NiAu2Sn4 (R-3m)

NiAu2Sn4 was modelled from PdAu2In4 (R-3m) by replacing In by Sn, then replacing Pd by Ni.

Method
The geometry is from r2SCAN (our DFT code, 500 eV cutoff) under symmetry constraints. Single-point runs followed with the hybrid HSE06 (our DFT code) and the hybrid HSE12s (our DFT code). Values from PBEsol (our DFT code) follow a separate relaxation.

Computing times, on virtual CPUs of a shared AMD EPYC server
Method | k-points | One run
r2SCAN (our DFT code) | 10×10×10 | 1.7 min on 1 CPU
r2SCAN (VASP) | 10×10×10 | not given
PBEsol (our DFT code) | 10×10×10 | 96 s on 1 CPU
r2SCAN (our DFT code, second run) | 10×10×10 | 65 s on 1 CPU
HSE06 (our DFT code) | 8×8×8 | 62 s on 12 CPUs
HSE12s (our DFT code) | 8×8×8 | 77 s on 12 CPUs
PBEsol+DMFT (w2dynamics) | 10×10×10 | not given
One run is the wall time to compute the 7-atom cell from scratch, at fixed geometry with those k-points, plus any analysis of its bands, orbitals and charges, which differs between methods. DMFT's k-points and times are for primitive cells, which can have fewer atoms, and one run covers its bands and all the iterations of its loop.

The properties listed below are for a state with no moment on Ni. HSE06 tends to make a metal's bands too wide and its moments too large, so a GGA is often nearer to measurement. HSE12s tends to make a metal's bands too wide and its moments too large, so a GGA is often nearer to measurement. HSE12s is a refit of the screened hybrid HSE06, with more exact exchange of half the range. The density of states is a broadened average over interpolated bands, and can be 20% or more from the value at the Fermi level itself.

Structure
The crystal is trigonal (R-3m). Its primitive cell in POSCAR format:
NiAu2Sn4
1.0
2.1844 3.7835 0
-2.1844 3.7835 0
0 -2.5223 9.3012
Ni Sn Au
1 4 2
Direct
0 0 0
0.2004 0.2004 0.6012
0.7996 0.7996 0.3988
0.3696 0.3696 0.1088
0.6304 0.6304 0.8912
0.0928 0.0928 0.2785
0.9072 0.9072 0.7215

Stability
At 0 K, PBEsol finds no imaginary vibration at the zone centre.

Properties
Property | Method and value
Formation energy (eV/atom) | r2SCAN gives −0.093, PBEsol gives −0.188
Volume per atom (Å³) | r2SCAN gives 21.96, PBEsol gives 21.60
Bulk modulus (GPa) | PBEsol gives 90
Density of states at E_F (states/eV per atom) | r2SCAN gives 0.43, HSE06 gives 0.36, PBEsol gives 0.45, HSE12s gives 0.35
Highest phonon at Γ (cm⁻¹) | PBEsol gives 227

It has no band gap in r2SCAN. It has none in HSE06 or HSE12s either. The machine-learned potential SevenNet-0 has no result, as it relaxes the parent to another structure. Dynamical mean-field theory (PBEsol+DMFT in w2dynamics; U = 8.5 eV and J = 0.93 eV on Ni d) describes the paramagnet at 600 K. Such results depend on U and J. The paramagnet is a Fermi liquid. It has a mass enhancement of 1.1 and no large unscreened d moment.